Relaxed structures: PNO

In PNO, every P atom was replaced by As or Sb. Each began in the structure of PNO, and the atoms and the lattice relaxed within its symmetry.

AsNO (I212121), relaxed in LDA (GPAW):
{"group": "I2_12_12_1", "cell": {"a": 4.766, "b": 5.063, "c": 7.208}, "sites": [["As", "4c", 0, 0.25, 0.6424], ["N", "4a", 0.1901, 0, 0.75], ["O", "4b", 0.25, 0.4087, 0.5]]}

AsNO (I212121), relaxed in HSE06 (VASP):
{"group": "I2_12_12_1", "cell": {"a": 4.827, "b": 5.126, "c": 7.351}, "sites": [["As", "4c", 0, 0.25, 0.6419], ["N", "4a", 0.1733, 0, 0.75], ["O", "4b", 0.25, 0.3919, 0.5]]}

SbNO (I212121), relaxed in LDA (GPAW):
{"group": "I2_12_12_1", "cell": {"a": 5.294, "b": 5.807, "c": 7.383}, "sites": [["N", "4a", 0.1889, 0.5, 0.25], ["O", "4b", 0.25, 0.104, 0.5], ["Sb", "4c", 0, 0.25, 0.3511]]}
